Relaxed structures: Mo3S2Se4

Sheets with different numbers of layers were taken from layered Mo3S2Se4, stacked as in the bulk. Each sheet stands free in vacuum, and its atoms and in-plane lattice relaxed.

Mo3S2Se4 (Cm), relaxed in rVV10:
{"group": "Cm", "cell": {"a": 12.98, "b": 3.312, "c": 9.995, "beta": 121.65}, "sites": [["Mo", "2a", 0.0576, 0.5, 0.1071], ["Mo", "2a", 0.2275, 0, 0.4473], ["Mo", "2a", 0.3908, 0.5, 0.7767], ["S", "2a", 0.0516, 0.5, 0.8592], ["S", "2a", 0.3885, 0.5, 0.5315], ["Se", "2a", 0.1609, 0.5, 0.5842], ["Se", "2a", 0.2323, 0, 0.1929], ["Se", "2a", 0.327, 0, 0.9167], ["Se", "2a", 0.4984, 0.5, 0.2509]]}

A sheet of Mo3S2Se4 (Cm), 1 layer, relaxed in r2SCAN+D3(BJ):
9
Lattice="8.6172 0 0 -0.6162 3.2001 0 0 0 16.4328" pbc="T T F"
Se 1.85 0.356 6.519
S 7.359 1.417 6.702
S 4.332 2.494 6.696
Mo 3.717 0.716 8.201
Mo 0.593 1.774 8.193
Mo 6.152 2.844 8.224
Se 1.847 0.356 9.852
Se 7.388 1.423 9.905
Se 4.304 2.488 9.899

A sheet of Mo3S2Se4 (Cm), 1 layer, relaxed in rVV10:
9
Lattice="8.7385 -0.0001 0 -0.625 3.2454 0 0 0 16.4328" pbc="T T F"
Se 1.877 0.361 6.485
S 7.462 1.437 6.681
S 4.393 2.529 6.673
Mo 3.77 0.726 8.197
Mo 0.601 1.799 8.19
Mo 6.239 2.884 8.221
Se 1.873 0.361 9.879
Se 7.492 1.443 9.935
Se 4.365 2.523 9.929

A sheet of Mo3S2Se4 (Cm), 2 layers, relaxed in r2SCAN+D3(BJ):
18
Lattice="8.6181 0 0 -0.6163 3.2004 0 0 0 22.8543" pbc="T T F"
Se 1.848 0.356 6.531
S 7.359 1.417 6.712
S 4.332 2.494 6.704
Mo 3.719 0.716 8.209
Mo 0.591 1.773 8.203
Mo 6.15 2.844 8.232
Se 1.851 0.356 9.856
Se 7.383 1.422 9.913
Se 4.304 2.488 9.909
Se 0.635 1.782 12.941
S 3.731 0.718 13.106
S 6.146 2.843 13.112
Mo 5.553 1.069 14.632
Mo 2.503 2.142 14.614
Mo 7.995 3.199 14.608
Se 3.708 0.714 16.31
Se 0.633 1.781 16.266
Se 6.171 2.848 16.315

A sheet of Mo3S2Se4 (Cm), 2 layers, relaxed in rVV10:
18
Lattice="8.747 -0.0001 0 -0.6256 3.2485 0 0 0 22.8543" pbc="T T F"
Se 1.876 0.361 6.477
S 7.467 1.438 6.671
S 4.396 2.531 6.662
Mo 3.776 0.727 8.186
Mo 0.597 1.8 8.18
Mo 6.241 2.886 8.21
Se 1.878 0.362 9.864
Se 7.492 1.443 9.925
Se 4.368 2.526 9.922
Se 0.646 1.809 12.926
S 3.788 0.729 13.102
S 6.238 2.886 13.109
Mo 5.637 1.086 14.649
Mo 2.543 2.174 14.63
Mo 8.114 3.247 14.625
Se 0.643 1.808 16.313
Se 3.764 0.725 16.359
Se 6.263 2.891 16.364
